Relaxed structures: MgPbSSe

The amount of Al in strained MgPbSSe was varied, by putting it in place of one Mg atom in cells of 32 and 16 atoms. In each cell the atoms and the lattice normal to the strained plane relaxed.

MgPbSSe (P-6m2), under +1.6% of biaxial strain in the (0001) plane (on the ordered crystal's own axes), relaxed in PBEsol (VASP):
{"group": "P-6m2", "cell": {"a": 3.982, "c": 13.696}, "sites": [["Mg", "2g", 0, 0, 0.3902], ["Pb", "2g", 0, 0, 0.1339], ["S", "1c", "1/3", "2/3", 0], ["S", "1d", "1/3", "2/3", 0.5], ["Se", "2i", "2/3", "1/3", 0.2812]]}

MgPbSSe (P-6m2), under +1.6% of biaxial strain in the (0001) plane (on the ordered crystal's own axes), relaxed in r2SCAN (VASP):
{"group": "P-6m2", "cell": {"a": 3.982, "c": 13.836}, "sites": [["Mg", "2g", 0, 0, 0.3905], ["Pb", "2g", 0, 0, 0.1344], ["S", "1c", "1/3", "2/3", 0], ["S", "1d", "1/3", "2/3", 0.5], ["Se", "2i", "2/3", "1/3", 0.2818]]}

MgPbSSe (P-6m2), under +1.6% of biaxial strain in the (0001) plane (on the ordered crystal's own axes), relaxed in LDA (CP2K):
{"group": "P-6m2", "cell": {"a": 3.982, "c": 13.516}, "sites": [["Mg", "2g", 0, 0, 0.3883], ["Pb", "2g", 0, 0, 0.1325], ["S", "1c", "1/3", "2/3", 0], ["S", "1d", "1/3", "2/3", 0.5], ["Se", "2i", "2/3", "1/3", 0.2778]]}

Al substituting for Mg in MgPbSSe (P-6m2), under +1.6% of biaxial strain in the (0001) plane (on the ordered crystal's own axes), 12.5% Al, relaxed in PBEsol (VASP):
{"group": "P3m1", "cell": {"a": 7.963, "c": 13.751}, "sites": [["Al", "1a", 0, 0, 0.9999], ["Mg", "1a", 0, 0, 0.7811], ["Mg", "3d", 0.0004, 0.5002, 0.0041], ["Mg", "3d", 0.5051, 0.0102, 0.7823], ["Pb", "1a", 0, 0, 0.2589], ["Pb", "1a", 0, 0, 0.5247], ["Pb", "3d", 0.0071, 0.5035, 0.5286], ["Pb", "3d", 0.502, 0.004, 0.2596], ["S", "1c", "2/3", "1/3", 0.4048], ["S", "1c", "2/3", "1/3", 0.8908], ["S", "3d", 0.1584, 0.3168, 0.8975], ["S", "3d", 0.1672, 0.3345, 0.3869], ["Se", "1b", "1/3", "2/3", 0.1128], ["Se", "1b", "1/3", "2/3", 0.691], ["Se", "3d", 0.3206, 0.1603, 0.1034], ["Se", "3d", 0.3324, 0.1662, 0.6719]]}

Al substituting for Mg in MgPbSSe (P-6m2), under +1.6% of biaxial strain in the (0001) plane (on the ordered crystal's own axes), 12.5% Al, relaxed in LDA (CP2K):
{"group": "P3m1", "cell": {"a": 7.963, "c": 13.549}, "sites": [["Al", "1a", 0, 0, 0.0019], ["Mg", "1a", 0, 0, 0.7796], ["Mg", "3d", 0.0006, 0.5003, 0.0056], ["Mg", "3d", 0.5043, 0.0087, 0.7809], ["Pb", "1a", 0, 0, 0.2602], ["Pb", "1a", 0, 0, 0.5233], ["Pb", "3d", 0.0075, 0.5038, 0.5271], ["Pb", "3d", 0.5021, 0.0043, 0.2618], ["S", "1c", "2/3", "1/3", 0.4031], ["S", "1c", "2/3", "1/3", 0.8908], ["S", "3d", 0.1594, 0.3189, 0.8971], ["S", "3d", 0.1673, 0.3347, 0.3872], ["Se", "1b", "1/3", "2/3", 0.1179], ["Se", "1b", "1/3", "2/3", 0.6863], ["Se", "3d", 0.3193, 0.1597, 0.1067], ["Se", "3d", 0.3322, 0.1661, 0.668]]}

Al substituting for Mg in MgPbSSe (P-6m2), under +1.6% of biaxial strain in the (0001) plane (on the ordered crystal's own axes), 25% Al, relaxed in PBEsol (VASP):
16
Lattice="-3.9816 0 0 1.9908 -3.4482 0 0 0 27.8192" pbc="T T T"
Se 0 0 1.143
Pb 0 -2.299 3.779
S -1.991 -1.149 5.556
Pb 0 -2.299 7.472
Se 0 0 9.491
Mg 0 -2.299 10.982
S -1.991 -1.149 12.502
Mg 0 -2.299 13.989
Se 0 0 15.498
Pb 0 -2.299 17.5
S -1.991 -1.149 19.364
Pb 0 -2.299 21.173
Se 0 0 23.266
Mg 0 -2.299 24.679
S -1.991 -1.149 26.262
Al 0 -2.299 27.745

Al substituting for Mg in MgPbSSe (P-6m2), under +1.6% of biaxial strain in the (0001) plane (on the ordered crystal's own axes), 25% Al, relaxed in r2SCAN (VASP):
16
Lattice="-3.9816 0 0 1.9908 -3.4482 0 0 0 28.4512" pbc="T T T"
Se 0 0 0.965
Pb 0 -2.299 3.994
S -1.991 -1.149 5.876
Pb 0 -2.299 7.753
Se 0 0 9.834
Mg 0 -2.299 11.289
S -1.991 -1.149 12.87
Mg 0 -2.299 14.321
Se 0 0 15.88
Pb 0 -2.299 17.874
S -1.991 -1.149 19.789
Pb 0 -2.299 21.598
Se 0 0 23.716
Mg 0 -2.299 25.135
S -1.991 -1.149 26.719
Al 0 -2.299 28.251

Al substituting for Mg in MgPbSSe (P-6m2), under +1.6% of biaxial strain in the (0001) plane (on the ordered crystal's own axes), 25% Al, relaxed in LDA (CP2K):
16
Lattice="-3.9816 0 0 1.9908 -3.4482 0 0 0 27.397" pbc="T T T"
Se 0 0 1.18
Pb 0 -2.299 3.718
S -1.991 -1.149 5.42
Pb 0 -2.299 7.327
Se 0 0 9.278
Mg 0 -2.299 10.798
S -1.991 -1.149 12.296
Mg 0 -2.299 13.81
Se 0 0 15.302
Pb 0 -2.299 17.264
S -1.991 -1.149 19.071
Pb 0 -2.299 20.85
Se 0 0 22.879
Mg 0 -2.299 24.309
S -1.991 -1.149 25.882
Al 0 -2.299 27.371
